Relaxed structures: Ta2FeB2

One point defect at a time was put into Ta2FeB2: B vacancy; Fe vacancy; Ta-on-Fe antisite. The perfect cell has 30 atoms. Its lattice was held, and the atoms relaxed.

Ta2FeB2 (P4/mbm), spin-polarized, relaxed in PBEsol:
{"group": "P4/mbm", "cell": {"a": 5.812, "c": 3.258}, "sites": [["B", "4h", 0.1106, 0.3894, 0.5], ["Fe", "2b", 0, 0, 0.5], ["Ta", "4g", 0.1807, 0.6807, 0]]}

A neutral B vacancy in Ta2FeB2 (P4/mbm), 30-atom cell, spin-polarized, relaxed in PBEsol:
{"group": "Amm2", "cell": {"a": 9.774, "b": 8.22, "c": 8.22}, "sites": [["B", "2a", 0, 0, 0.1178], ["B", "4c", 0.3307, 0, 0.8882], ["B", "4c", 0.3334, 0, 0.1113], ["B", "4d", 0, 0.1148, 0.5002], ["B", "8f", 0.3319, 0.1115, 0.5024], ["Fe", "4d", 0, 0.2422, 0.2443], ["Fe", "8f", 0.3314, 0.2494, 0.2494], ["Ta", "2b", 0.5, 0, 0.3199], ["Ta", "2b", 0.5, 0, 0.681], ["Ta", "4c", 0.1624, 0, 0.6814], ["Ta", "4c", 0.1667, 0, 0.3208], ["Ta", "4e", 0.5, 0.1807, 0.9996], ["Ta", "8f", 0.1638, 0.1773, 0.9982]]}

A neutral Fe vacancy in Ta2FeB2 (P4/mbm), 30-atom cell, spin-polarized, relaxed in PBEsol:
{"group": "P4/m", "cell": {"a": 5.812, "c": 9.774}, "sites": [["B", "4j", 0.1151, 0.3994, 0], ["B", "8l", 0.1121, 0.3913, 0.3323], ["Fe", "1c", 0.5, 0.5, 0], ["Fe", "2g", 0, 0, 0.3308], ["Fe", "2h", 0.5, 0.5, 0.327], ["Ta", "4k", 0.181, 0.6808, 0.5], ["Ta", "8l", 0.178, 0.687, 0.1638]]}

A neutral Ta-on-Fe antisite in Ta2FeB2 (P4/mbm), 30-atom cell, spin-polarized, relaxed in PBEsol:
{"group": "P4/m", "cell": {"a": 5.812, "c": 9.774}, "sites": [["B", "4j", 0.1133, 0.393, 0], ["B", "8l", 0.1094, 0.3882, 0.3346], ["Fe", "1c", 0.5, 0.5, 0], ["Fe", "2g", 0, 0, 0.3282], ["Fe", "2h", 0.5, 0.5, 0.3417], ["Ta", "1a", 0, 0, 0], ["Ta", "4k", 0.179, 0.683, 0.5], ["Ta", "8l", 0.1843, 0.6753, 0.1691]]}
